Relaxed structures: Ag4HgGe2S7

In Ag4HgGe2S7, one Ag atom in 8 (site 2 of 4) was replaced by Mg or Cd. All runs used one cell of 28 atoms, in which the atoms and the lattice relaxed.

Mg substituting for Ag (site 2 of 4) in Ag4HgGe2S7 (Cc), 1 in 8, relaxed in r2SCAN:
28
Lattice="-0.0502 -6.8114 -0.0316 -9.0467 -3.4706 -0.0338 0.559 -0.0445 -10.4358" pbc="T T T"
Ag 0.506 -6.105 -10.316
Ag -4.505 -8.081 -9.888
S -7.316 -4.927 -9.713
S -3.926 -5.659 -8.868
Ag -0.599 -1.924 -8.93
S -0.497 -4.592 -8.458
Ge -5.856 -4.659 -8.077
S -5.362 -2.511 -7.715
Ge -2.132 -5.647 -7.353
Hg -7.552 -8.125 -6.961
S -1.63 -0.93 -6.881
S -6.631 -5.73 -6.286
Ag -3.646 -2.148 -5.892
S -2.688 -4.532 -5.524
Ag -8.7 -4.498 -5.331
S -8.003 -9.016 -4.559
Ag -4.717 -5.752 -4.639
Mg -1.045 -4.635 -3.684
S -4.182 -8.034 -3.622
S -0.557 -2.249 -3.15
Ge -6.262 -9.096 -2.956
S -5.574 -4.436 -2.562
Ge -2.322 -1.163 -2.194
Hg -7.435 -5.88 -1.75
S -1.822 -5.869 -1.714
S -7.072 -8.261 -1
Ag -3.81 -4.513 -0.72
S -2.87 -2.178 -0.322

Mg substituting for Ag (site 2 of 4) in Ag4HgGe2S7 (Cc), 1 in 8, relaxed in PBEsol:
28
Lattice="-0.0352 -6.767 -0.0284 -8.9517 -3.4286 -0.0642 0.5162 -0.041 -10.2662" pbc="T T T"
Ag -8.422 -9.442 -10.268
Ag -4.451 -7.966 -9.729
S -7.353 -4.833 -9.585
S -3.917 -5.629 -8.798
Ag -0.654 -2.002 -8.748
S -0.468 -4.569 -8.364
Ge -5.828 -4.596 -7.982
S -5.297 -2.447 -7.626
Ge -2.122 -5.628 -7.265
Hg -7.457 -8.031 -6.881
S -1.644 -0.962 -6.756
S -6.614 -5.661 -6.178
Ag -3.632 -2.179 -5.803
S -2.71 -4.503 -5.439
Ag -8.656 -4.447 -5.268
Ag -4.714 -5.693 -4.582
S -7.914 -8.979 -4.538
S -4.197 -7.957 -3.615
Mg -1.034 -4.613 -3.633
S -0.514 -2.238 -3.117
Ge -6.187 -9.034 -2.916
S -5.464 -4.409 -2.515
Ge -2.313 -1.156 -2.171
Hg -7.373 -5.777 -1.708
S -1.794 -5.814 -1.646
S -6.948 -8.138 -0.958
Ag -3.727 -4.467 -0.72
S -2.857 -2.179 -0.287

Mg substituting for Ag (site 2 of 4) in Ag4HgGe2S7 (Cc), 1 in 8, relaxed in HSE06:
28
Lattice="-0.0418 -6.8827 -0.0213 -9.0142 -3.4961 -0.0008 0.5894 -0.0296 -10.5156" pbc="T T T"
Ag -8.444 -9.573 -10.425
Ag -4.445 -8.145 -9.899
S -7.311 -4.906 -9.742
Ag -0.617 -2.033 -8.959
S -3.881 -5.676 -8.915
S -0.446 -4.66 -8.474
Ge -5.812 -4.689 -8.127
S -5.324 -2.545 -7.755
Ge -2.1 -5.697 -7.39
Hg -7.452 -8.182 -6.946
S -1.597 -0.904 -6.937
S -6.587 -5.765 -6.342
Ag -3.555 -2.211 -5.94
S -2.657 -4.604 -5.55
Ag -8.649 -4.501 -5.304
S -7.913 -9.072 -4.553
Ag -4.714 -5.771 -4.607
S -4.162 -8.121 -3.659
Mg -1.007 -4.694 -3.71
S -0.557 -2.284 -3.165
Ge -6.203 -9.188 -2.93
S -5.591 -4.47 -2.54
Ge -2.32 -1.189 -2.222
S -1.797 -5.964 -1.759
Hg -7.461 -5.879 -1.645
S -7.007 -8.286 -1.012
Ag -3.747 -4.556 -0.753
S -2.87 -2.193 -0.351

Cd substituting for Ag (site 2 of 4) in Ag4HgGe2S7 (Cc), 1 in 8, relaxed in r2SCAN:
28
Lattice="-0.0311 -6.8391 -0.0045 -8.9972 -3.4598 -0.0282 0.5472 -0.0045 -10.5209" pbc="T T T"
Ag -8.481 -9.562 -10.382
Ag -4.466 -8.107 -9.951
S -7.309 -4.894 -9.762
Ag -0.656 -1.893 -8.967
S -3.925 -5.675 -8.928
S -0.53 -4.563 -8.53
Ge -5.829 -4.631 -8.138
S -5.305 -2.485 -7.798
Ge -2.142 -5.624 -7.402
Hg -7.485 -8.093 -7.089
S -1.604 -0.858 -6.907
S -6.608 -5.697 -6.347
Ag -3.619 -2.093 -5.944
S -2.735 -4.508 -5.587
Ag -8.607 -4.36 -5.357
Ag -4.73 -5.775 -4.657
S -7.748 -8.944 -4.594
Cd -0.996 -4.694 -3.718
S -4.152 -8.051 -3.623
S -0.545 -2.174 -3.206
Ge -6.165 -9.152 -2.882
S -5.526 -4.474 -2.542
Ge -2.319 -1.168 -2.197
Hg -7.45 -5.865 -1.714
S -1.821 -5.908 -1.657
S -7.02 -8.257 -0.976
Ag -3.815 -4.555 -0.662
S -2.844 -2.214 -0.339

Cd substituting for Ag (site 2 of 4) in Ag4HgGe2S7 (Cc), 1 in 8, relaxed in PBEsol:
28
Lattice="-0.0278 -6.773 -0.0228 -8.967 -3.4222 -0.0697 0.5071 -0.0328 -10.2961" pbc="T T T"
Ag -8.437 -9.448 -10.258
Ag -4.484 -7.994 -9.784
S -7.349 -4.833 -9.623
S -3.939 -5.648 -8.816
Ag -0.646 -1.959 -8.782
S -0.487 -4.545 -8.375
Ge -5.837 -4.59 -8.004
S -5.298 -2.439 -7.657
Ge -2.142 -5.617 -7.285
Hg -7.46 -8.032 -6.943
S -1.641 -0.94 -6.775
S -6.638 -5.664 -6.211
Ag -3.631 -2.145 -5.834
S -2.769 -4.499 -5.467
Ag -8.659 -4.413 -5.309
S -7.832 -8.978 -4.56
Ag -4.754 -5.729 -4.607
S -4.228 -7.977 -3.622
Cd -1.025 -4.634 -3.626
S -0.507 -2.177 -3.133
Ge -6.176 -9.053 -2.912
S -5.445 -4.407 -2.524
Ge -2.332 -1.151 -2.157
Hg -7.391 -5.759 -1.744
S -1.82 -5.818 -1.576
S -6.963 -8.135 -0.99
Ag -3.764 -4.456 -0.682
S -2.859 -2.18 -0.267

Cd substituting for Ag (site 2 of 4) in Ag4HgGe2S7 (Cc), 1 in 8, relaxed in HSE06:
28
Lattice="-0.0317 -6.9104 -0.0069 -9.0122 -3.4966 -0.0014 0.5812 -0.0084 -10.5611" pbc="T T T"
Ag -8.418 -9.577 -10.442
Ag -4.45 -8.181 -9.943
S -7.328 -4.894 -9.771
S -3.896 -5.701 -8.953
Ag -0.644 -2.026 -8.98
S -0.46 -4.652 -8.503
Ge -5.813 -4.688 -8.166
S -5.311 -2.543 -7.805
Ge -2.115 -5.694 -7.424
Hg -7.431 -8.185 -7.017
S -1.591 -0.863 -6.959
S -6.594 -5.767 -6.383
Ag -3.546 -2.174 -5.98
S -2.722 -4.599 -5.603
Ag -8.623 -4.456 -5.344
S -7.79 -9.08 -4.58
Ag -4.744 -5.809 -4.621
S -4.154 -8.149 -3.655
Cd -0.995 -4.727 -3.712
S -0.546 -2.214 -3.178
Ge -6.16 -9.229 -2.91
S -5.575 -4.485 -2.539
Ge -2.329 -1.19 -2.205
S -1.822 -5.999 -1.682
Hg -7.476 -5.867 -1.627
S -6.992 -8.293 -1.026
Ag -3.784 -4.581 -0.711
S -2.869 -2.221 -0.348
